Relaxed structures: SrRh2Sn2

One point defect at a time was put into SrRh2Sn2: Sr vacancy; Rh vacancy (5-fold site); Rh-on-Sn antisite (4-fold site). The perfect cell has 30 atoms. Its lattice was held, and the atoms relaxed.

SrRh2Sn2 (P4/nmm), relaxed in PBEsol:
{"group": "P4/nmm", "origin": 2, "cell": {"a": 4.502, "c": 10.709}, "sites": [["Rh", "2a", 0.25, 0.75, 0], ["Rh", "2c", 0.25, 0.25, 0.3699], ["Sn", "2b", 0.25, 0.75, 0.5], ["Sn", "2c", 0.25, 0.25, 0.1258], ["Sr", "2c", 0.25, 0.25, 0.7558]]}

SrRh2Sn2 (P4/nmm), relaxed in r2SCAN+D3(BJ):
{"group": "P4/nmm", "origin": 2, "cell": {"a": 4.521, "c": 10.682}, "sites": [["Rh", "2a", 0.25, 0.75, 0], ["Rh", "2c", 0.25, 0.25, 0.37], ["Sn", "2b", 0.25, 0.75, 0.5], ["Sn", "2c", 0.25, 0.25, 0.1252], ["Sr", "2c", 0.25, 0.25, 0.7554]]}

A neutral Sr vacancy in SrRh2Sn2 (P4/nmm), 30-atom cell, relaxed in r2SCAN:
{"group": "Cmm2", "cell": {"a": 6.428, "b": 19.284, "c": 10.73}, "sites": [["Rh", "2a", 0, 0, 0.6304], ["Rh", "2b", 0, 0.5, 0.3728], ["Rh", "4c", 0.25, 0.25, 0.0032], ["Rh", "4e", 0, 0.1684, 0.3697], ["Rh", "4e", 0, 0.3348, 0.6289], ["Rh", "8f", 0.245, 0.4176, 0.9995], ["Sn", "2a", 0, 0, 0.878], ["Sn", "2b", 0, 0.5, 0.1295], ["Sn", "4c", 0.25, 0.25, 0.5018], ["Sn", "4e", 0, 0.1622, 0.1245], ["Sn", "4e", 0, 0.333, 0.8764], ["Sn", "8f", 0.2454, 0.0826, 0.4957], ["Sr", "2b", 0, 0.5, 0.7545], ["Sr", "4e", 0, 0.1663, 0.7576], ["Sr", "4e", 0, 0.3324, 0.243]]}

A neutral Sr vacancy in SrRh2Sn2 (P4/nmm), 30-atom cell, relaxed in PBEsol:
{"group": "Cmm2", "cell": {"a": 6.367, "b": 19.1, "c": 10.709}, "sites": [["Rh", "2a", 0, 0, 0.6306], ["Rh", "2b", 0, 0.5, 0.3726], ["Rh", "4c", 0.25, 0.25, 0.004], ["Rh", "4e", 0, 0.1688, 0.3691], ["Rh", "4e", 0, 0.3349, 0.6297], ["Rh", "8f", 0.2441, 0.4178, 0.9988], ["Sn", "2a", 0, 0, 0.8764], ["Sn", "2b", 0, 0.5, 0.1311], ["Sn", "4c", 0.25, 0.25, 0.5025], ["Sn", "4e", 0, 0.1615, 0.1253], ["Sn", "4e", 0, 0.3326, 0.8753], ["Sn", "8f", 0.2455, 0.0829, 0.4956], ["Sr", "2b", 0, 0.5, 0.7544], ["Sr", "4e", 0, 0.1662, 0.7581], ["Sr", "4e", 0, 0.3321, 0.2426]]}

A neutral Sr vacancy in SrRh2Sn2 (P4/nmm), 30-atom cell, relaxed in r2SCAN+D3(BJ):
{"group": "Cmm2", "cell": {"a": 6.394, "b": 19.182, "c": 10.682}, "sites": [["Rh", "2a", 0, 0, 0.6306], ["Rh", "2b", 0, 0.5, 0.3723], ["Rh", "4c", 0.25, 0.25, 0.0035], ["Rh", "4e", 0, 0.1685, 0.3692], ["Rh", "4e", 0, 0.3349, 0.6293], ["Rh", "8f", 0.2451, 0.4178, 0.9995], ["Sn", "2a", 0, 0, 0.8773], ["Sn", "2b", 0, 0.5, 0.1301], ["Sn", "4c", 0.25, 0.25, 0.5021], ["Sn", "4e", 0, 0.162, 0.1249], ["Sn", "4e", 0, 0.333, 0.8761], ["Sn", "8f", 0.2452, 0.0826, 0.4955], ["Sr", "2b", 0, 0.5, 0.7543], ["Sr", "4e", 0, 0.1663, 0.7577], ["Sr", "4e", 0, 0.3324, 0.243]]}

A neutral Rh vacancy (5-fold site) in SrRh2Sn2 (P4/nmm), 30-atom cell, relaxed in r2SCAN:
{"group": "Cmm2", "cell": {"a": 6.428, "b": 19.284, "c": 10.73}, "sites": [["Rh", "2b", 0, 0.5, 0.3712], ["Rh", "4c", 0.25, 0.25, 0.9972], ["Rh", "4e", 0, 0.1651, 0.3715], ["Rh", "4e", 0, 0.3377, 0.625], ["Rh", "8f", 0.249, 0.4157, 0.0003], ["Sn", "2a", 0, 0, 0.8817], ["Sn", "2b", 0, 0.5, 0.1252], ["Sn", "4c", 0.25, 0.25, 0.5016], ["Sn", "4e", 0, 0.1677, 0.1253], ["Sn", "4e", 0, 0.3335, 0.8713], ["Sn", "8f", 0.2422, 0.0806, 0.5016], ["Sr", "2a", 0, 0, 0.2405], ["Sr", "2b", 0, 0.5, 0.7564], ["Sr", "4e", 0, 0.1674, 0.7552], ["Sr", "4e", 0, 0.3336, 0.2461]]}

A neutral Rh vacancy (5-fold site) in SrRh2Sn2 (P4/nmm), 30-atom cell, relaxed in PBEsol:
{"group": "Cmm2", "cell": {"a": 6.367, "b": 19.1, "c": 10.709}, "sites": [["Rh", "2b", 0, 0.5, 0.3712], ["Rh", "4c", 0.25, 0.25, 0.9974], ["Rh", "4e", 0, 0.1651, 0.3712], ["Rh", "4e", 0, 0.3375, 0.6261], ["Rh", "8f", 0.2493, 0.0837, 0.9994], ["Sn", "2a", 0, 0, 0.8754], ["Sn", "2b", 0, 0.5, 0.1259], ["Sn", "4c", 0.25, 0.25, 0.5016], ["Sn", "4e", 0, 0.1674, 0.1262], ["Sn", "4e", 0, 0.3339, 0.8711], ["Sn", "8f", 0.2417, 0.0804, 0.503], ["Sr", "2a", 0, 0, 0.24], ["Sr", "2b", 0, 0.5, 0.7569], ["Sr", "4e", 0, 0.1682, 0.7557], ["Sr", "4e", 0, 0.3337, 0.246]]}

A neutral Rh vacancy (5-fold site) in SrRh2Sn2 (P4/nmm), 30-atom cell, relaxed in r2SCAN+D3(BJ):
{"group": "Cmm2", "cell": {"a": 6.394, "b": 19.182, "c": 10.682}, "sites": [["Rh", "2b", 0, 0.5, 0.3709], ["Rh", "4c", 0.25, 0.25, 0.9973], ["Rh", "4e", 0, 0.1649, 0.3715], ["Rh", "4e", 0, 0.3378, 0.6253], ["Rh", "8f", 0.2497, 0.084, 0.9997], ["Sn", "2a", 0, 0, 0.878], ["Sn", "2b", 0, 0.5, 0.1251], ["Sn", "4c", 0.25, 0.25, 0.5016], ["Sn", "4e", 0, 0.1677, 0.1258], ["Sn", "4e", 0, 0.3337, 0.8712], ["Sn", "8f", 0.2413, 0.0801, 0.5028], ["Sr", "2a", 0, 0, 0.2402], ["Sr", "2b", 0, 0.5, 0.7564], ["Sr", "4e", 0, 0.1677, 0.755], ["Sr", "4e", 0, 0.3338, 0.2466]]}

A neutral Rh-on-Sn antisite (4-fold site) in SrRh2Sn2 (P4/nmm), 30-atom cell, relaxed in r2SCAN:
{"group": "C222", "cell": {"a": 6.428, "b": 19.284, "c": 10.73}, "sites": [["Rh", "2a", 0, 0, 0], ["Rh", "2b", 0, 0.5, 0], ["Rh", "2d", 0, 0, 0.5], ["Rh", "4g", 0, 0.1682, 0], ["Rh", "4g", 0, 0.3315, 0], ["Rh", "4k", 0.25, 0.25, 0.6226], ["Rh", "8l", 0.2498, 0.4192, 0.37], ["Sn", "2c", 0, 0.5, 0.5], ["Sn", "4h", 0, 0.1604, 0.5], ["Sn", "4h", 0, 0.3356, 0.5], ["Sn", "4k", 0.25, 0.25, 0.8713], ["Sn", "8l", 0.2483, 0.4155, 0.1242], ["Sr", "4k", 0.25, 0.25, 0.2493], ["Sr", "8l", 0.2468, 0.0812, 0.7537]]}

A neutral Rh-on-Sn antisite (4-fold site) in SrRh2Sn2 (P4/nmm), 30-atom cell, relaxed in PBEsol:
{"group": "C222", "cell": {"a": 6.367, "b": 19.1, "c": 10.709}, "sites": [["Rh", "2a", 0, 0, 0], ["Rh", "2b", 0, 0.5, 0], ["Rh", "2d", 0, 0, 0.5], ["Rh", "4g", 0, 0.1685, 0], ["Rh", "4g", 0, 0.3312, 0], ["Rh", "4k", 0.25, 0.25, 0.6228], ["Rh", "8l", 0.2496, 0.0805, 0.3692], ["Sn", "2c", 0, 0.5, 0.5], ["Sn", "4h", 0, 0.1603, 0.5], ["Sn", "4h", 0, 0.3357, 0.5], ["Sn", "4k", 0.25, 0.25, 0.8696], ["Sn", "8l", 0.2483, 0.4153, 0.125], ["Sr", "4k", 0.25, 0.25, 0.2495], ["Sr", "8l", 0.2469, 0.0811, 0.7541]]}

A neutral Rh-on-Sn antisite (4-fold site) in SrRh2Sn2 (P4/nmm), 30-atom cell, relaxed in r2SCAN+D3(BJ):
{"group": "C222", "cell": {"a": 6.394, "b": 19.182, "c": 10.682}, "sites": [["Rh", "2a", 0, 0, 0], ["Rh", "2b", 0, 0.5, 0], ["Rh", "2d", 0, 0, 0.5], ["Rh", "4g", 0, 0.1682, 0], ["Rh", "4g", 0, 0.3316, 0], ["Rh", "4k", 0.25, 0.25, 0.6234], ["Rh", "8l", 0.2498, 0.4191, 0.3696], ["Sn", "2c", 0, 0.5, 0.5], ["Sn", "4h", 0, 0.1606, 0.5], ["Sn", "4h", 0, 0.3355, 0.5], ["Sn", "4k", 0.25, 0.25, 0.871], ["Sn", "8l", 0.2483, 0.4155, 0.1246], ["Sr", "4k", 0.25, 0.25, 0.2492], ["Sr", "8l", 0.2468, 0.0812, 0.7537]]}
